Crystal record: Hf3TaSb4 (R3)

This crystal was built from ZrSb (P213) by replacing Zr by Sc, then replacing Sc by Hf, then replacing 25% of the Hf by Ta in an ordered pattern.

Structure relaxed by r2SCAN in our DFT code. Relaxed separately: the hybrid HISS (our DFT code), PBEsol (our DFT code) and the machine-learned potential PET-OMat-S.

Computing times, on virtual CPUs of a shared AMD EPYC server
Method | k-points | One run
r2SCAN (our DFT code) | 7×7×7 | 2.3 min on 1 CPU
PBEsol (our DFT code) | 7×7×7 | 82 s on 1 CPU
r2SCAN+SOC (our DFT code) | 7×7×7 | 2.9 min on 2 CPUs
mBEEF (VASP) | 7×7×7 | not given
HISS (our DFT code) | 6×6×6 | 87 s on 8 CPUs
PET-OMat-S | n/a | under 1 s on 1 CPU
One run is the wall time to compute the 8-atom cell from scratch, at fixed geometry with those k-points, plus any analysis of its bands, orbitals and charges, which differs between methods.

HISS tends to make a metal's bands too wide and its moments too large, so a GGA is often nearer to measurement. HISS is a doubly range-separated hybrid on PBE, with exact exchange only at middle range. The density of states is a broadened average over interpolated bands, and can be 20% or more from the value at the Fermi level itself.

The crystal is trigonal, R3 (No. 146, hexagonal axes), with a = 7.896 Å, c = 9.533 Å. Its sites are Ta 3a (0, 0, 0.110); Hf 9b (0.3068, 0.4015, 0.296); Sb 3a (0, 0, 0.404), 9b (0.3979, 0.1065, 0.199).

Formation energy (eV/atom): r2SCAN gives −0.455, PBEsol gives −0.479, PET-OMat-S gives −0.378
Volume per atom (Å³): r2SCAN gives 21.45, HISS gives 21.11, PBEsol gives 20.92, PET-OMat-S gives 21.73
Bulk modulus (GPa): r2SCAN gives 126, PBEsol gives 130, PET-OMat-S gives 114
Density of states within 0.4 eV of E_F (states/eV per atom): r2SCAN gives 0.37, HISS gives 0.27, PBEsol gives 0.39
Shear modulus (GPa): r2SCAN gives 62, PBEsol gives 67, PET-OMat-S gives 47
Debye temperature from elasticity (K): r2SCAN gives 276, PBEsol gives 284, PET-OMat-S gives 241

It has no band gap in r2SCAN, and the states at the Fermi level are mainly Hf d and Ta d. It has none in HISS either.

At 0 K, PBEsol finds no imaginary vibration at the zone centre.